B7As3Bi4 (R3m)

B7As3Bi4 was modelled from Al7As3Sb4 (R3m; itself made from AlSb by substitution) by replacing Sb by Bi, then replacing Al by B.

How was it computed?
Structure relaxed by r2SCAN in the program VASP. Relaxed separately: the machine-learned potential PET-OMAD-S.

Computing times, on virtual CPUs of a shared Intel Xeon server
Method | k-points | One run
r2SCAN (VASP) | 9×9×9 | 3.4 min on 8 CPUs
PET-OMAD-S | n/a | under 1 s on 1 CPU
One run is the wall time to compute the 14-atom cell from scratch, at fixed geometry with those k-points, plus any analysis of its bands, orbitals and charges, which differs between methods.

The density of states is a broadened average over interpolated bands, and can be 20% or more from the value at the Fermi level itself.

Where are the atoms?
data_B7As3Bi4
_symmetry_space_group_name_H-M 'R3m'
_symmetry_Int_Tables_number 160
_cell_length_a 3.679
_cell_length_b 3.679
_cell_length_c 63.114
_cell_angle_alpha 90
_cell_angle_beta 90
_cell_angle_gamma 120
loop_
_atom_site_label
_atom_site_fract_x
_atom_site_fract_y
_atom_site_fract_z
B1 0 0 0.0031
B2 0 0 0.7213
B3 0 0 0.4309
B4 0 0 0.1406
B5 0 0 0.85
B6 0 0 0.5677
B7 0 0 0.2854
As1 0 0 0.398
As2 0 0 0.1078
As3 0 0 0.8176
Bi1 0 0 0.6834
Bi2 0 0 0.5305
Bi3 0 0 0.2481
Bi4 0 0 0.9657

What does the calculation predict?
Property | r2SCAN | PET-OMAD-S
Formation energy (eV/atom) | 0.526 | 0.563
Volume per atom (Å³) | 17.61 | 17.26
Bulk modulus (GPa) | n/a | 97
Density of states within 0.4 eV of E_F (states/eV per atom) | 0.03 | n/a

It has no band gap in r2SCAN.

What is known of its stability?
At 0 K, PET-OMAD-S finds no imaginary vibration in a supercell of 56 atoms. In r2SCAN it is unstable against its elements.